Relaxed structures: CoVO4

Films of CoVO4 were cut with (100) or (110) faces. Each has the bulk's composition, and bare surfaces. Indices refer to the conventional cell of the ordered crystal (Cmcm). The in-plane lattice was held at the bulk's, and all atoms relaxed.

CoVO4 (Cmcm), relaxed in r2SCAN:
{"group": "Cmcm", "cell": {"a": 5.438, "b": 8.121, "c": 5.751}, "sites": [["Co", "4a", 0, 0, 0], ["O", "8f", 0, 0.229, 0.5231], ["O", "8g", 0.23, 0.017, 0.25], ["V", "4c", 0, 0.3531, 0.75]]}

CoVO4 (Cmcm), relaxed in r2SCAN+rVV10:
{"group": "Cmcm", "cell": {"a": 5.429, "b": 8.065, "c": 5.718}, "sites": [["Co", "4a", 0, 0, 0], ["O", "8f", 0, 0.2304, 0.5205], ["O", "8g", 0.2304, 0.0149, 0.25], ["V", "4c", 0, 0.3542, 0.75]]}

The (100) surface of CoVO4 (Cmcm), 8.1 Å film, spin-polarized, relaxed in r2SCAN:
36
Lattice="5.7507 0 0 0 8.1205 0 0 0 20.8716" pbc="T T F"
O 1.438 3.993 6.523
O 4.313 4.127 6.523
O 2.96 2.176 7.6
O 5.666 2.176 7.6
Co 0 4.06 7.625
Co 2.875 4.06 7.625
O 0.085 5.945 7.6
O 2.79 5.945 7.6
V 4.313 1.246 7.831
V 1.438 6.874 7.831
O 1.438 3.935 8.959
O 4.313 4.186 8.959
O 4.313 0.114 9.21
O 1.438 8.007 9.21
Co 0 0 10.436
Co 2.875 0 10.436
O 0.132 1.875 10.436
O 2.743 1.875 10.436
V 1.438 2.903 10.436
V 4.313 5.217 10.436
O 3.007 6.246 10.436
O 5.619 6.246 10.436
O 4.313 0.114 11.662
O 1.438 8.007 11.662
O 1.438 3.935 11.912
O 4.313 4.186 11.912
V 4.313 1.246 13.04
V 1.438 6.874 13.04
Co 0 4.06 13.247
Co 2.875 4.06 13.247
O 2.96 2.176 13.272
O 5.666 2.176 13.272
O 0.085 5.945 13.272
O 2.79 5.945 13.272
O 1.438 3.993 14.349
O 4.313 4.127 14.349

The (100) surface of CoVO4 (Cmcm), 8.1 Å film, spin-polarized, relaxed in PBEsol:
36
Lattice="5.7462 0 0 0 8.1361 0 0 0 20.8716" pbc="T T F"
O 1.437 3.991 6.541
O 4.31 4.145 6.541
O 2.974 2.177 7.615
O 5.646 2.177 7.615
Co 0 4.068 7.625
Co 2.873 4.068 7.625
O 0.101 5.959 7.615
O 2.772 5.959 7.615
V 4.31 1.237 7.828
V 1.437 6.899 7.828
O 1.437 3.934 8.965
O 4.31 4.202 8.965
O 4.31 0.133 9.228
O 1.437 8.003 9.228
Co 0 0 10.436
Co 2.873 0 10.436
O 0.141 1.854 10.436
O 2.732 1.854 10.436
V 1.437 2.908 10.436
V 4.31 5.228 10.436
O 3.015 6.282 10.436
O 5.605 6.282 10.436
O 4.31 0.133 11.643
O 1.437 8.003 11.643
O 1.437 3.934 11.906
O 4.31 4.202 11.906
V 4.31 1.237 13.044
V 1.437 6.899 13.044
Co 0 4.068 13.247
Co 2.873 4.068 13.247
O 2.974 2.177 13.257
O 5.646 2.177 13.257
O 0.101 5.959 13.257
O 2.772 5.959 13.257
O 1.437 3.991 14.33
O 4.31 4.145 14.33

The (100) surface of CoVO4 (Cmcm), 8.1 Å film, spin-polarized, relaxed in r2SCAN+rVV10:
36
Lattice="5.7167 0 0 0 8.0628 0 0 0 20.8716" pbc="T T F"
O 1.429 3.97 6.521
O 4.288 4.093 6.521
O 2.932 2.146 7.6
O 5.643 2.146 7.6
Co 0 4.031 7.626
Co 2.858 4.031 7.626
O 0.074 5.917 7.6
O 2.785 5.917 7.6
V 4.288 1.218 7.823
V 1.429 6.845 7.823
O 1.429 3.921 8.96
O 4.288 4.141 8.96
O 4.288 0.1 9.209
O 1.429 7.963 9.209
Co 0 0 10.436
Co 2.858 0 10.436
O 0.118 1.872 10.436
O 2.74 1.872 10.436
V 1.429 2.894 10.436
V 4.288 5.169 10.436
O 2.977 6.191 10.436
O 5.598 6.191 10.436
O 4.288 0.1 11.663
O 1.429 7.963 11.663
O 1.429 3.921 11.911
O 4.288 4.141 11.911
V 4.288 1.218 13.049
V 1.429 6.845 13.049
Co 0 4.031 13.246
Co 2.858 4.031 13.246
O 2.932 2.146 13.271
O 5.643 2.146 13.271
O 0.074 5.917 13.271
O 2.785 5.917 13.271
O 1.429 3.97 14.351
O 4.288 4.093 14.351

The (110) surface of CoVO4 (Cmcm), 13.5 Å film, spin-polarized, relaxed in PBEsol (doubtful):
36
Lattice="5.7462 0 0 0 4.8834 0 0 0 25.1723" pbc="T T F"
V 4.31 4.419 6.66
O 2.972 0.444 6.996
O 5.647 0.444 6.996
O 1.437 2.502 7.107
O 4.31 2.713 7.117
Co 0.056 1.951 8.065
Co 2.817 1.951 8.065
O 1.437 1.141 9.077
O 0.12 3.497 9.127
O 2.753 3.497 9.127
O 4.31 1.352 9.175
V 1.437 4.324 9.695
V 4.31 1.404 10.981
O 1.437 4.373 11.5
O 3.018 2.265 11.553
O 5.602 2.265 11.553
O 4.31 4.597 11.642
Co 0 3.788 12.586
Co 2.873 3.788 12.586
O 1.437 2.979 13.53
O 0.144 0.428 13.619
O 2.729 0.428 13.619
O 4.31 3.203 13.673
V 1.437 1.288 14.191
V 4.31 3.251 15.477
O 1.437 1.34 15.997
O 2.993 4.079 16.045
O 5.627 4.079 16.045
O 4.31 1.551 16.096
Co 2.93 0.742 17.107
Co 5.69 0.742 17.107
O 4.31 0.19 18.065
O 1.437 4.863 18.055
O 0.099 2.248 18.177
O 2.774 2.248 18.177
V 1.437 3.157 18.512

The (110) surface of CoVO4 (Cmcm), 13.5 Å film, spin-polarized, relaxed in r2SCAN+rVV10 (doubtful):
36
Lattice="5.7167 0 0 0 4.8601 0 0 0 25.1723" pbc="T T F"
V 4.288 4.552 6.304
O 2.933 0.519 6.717
O 5.642 0.519 6.717
O 4.288 2.912 6.746
O 1.429 2.643 6.948
Co 0.054 2.068 7.907
Co 2.804 2.068 7.907
O 4.288 1.436 8.973
O 0.078 3.63 9.019
O 2.781 3.63 9.019
O 1.429 1.167 9.054
V 1.429 4.384 9.625
V 4.288 1.412 10.813
O 2.968 2.183 11.436
O 5.607 2.183 11.436
O 1.429 4.386 11.417
O 4.288 4.645 11.496
Co 0 3.77 12.586
Co 2.858 3.77 12.586
O 0.11 0.497 13.736
O 2.748 0.497 13.736
O 1.429 2.895 13.676
O 4.288 3.154 13.755
V 1.429 1.268 14.359
V 4.288 3.156 15.547
O 4.288 1.512 16.119
O 1.429 1.244 16.199
O 2.936 3.909 16.154
O 5.639 3.909 16.154
Co 2.912 0.611 17.266
Co 5.663 0.611 17.266
O 4.288 0.036 18.225
O 1.429 4.628 18.426
O 0.074 2.161 18.455
O 2.784 2.161 18.455
V 1.429 2.987 18.868
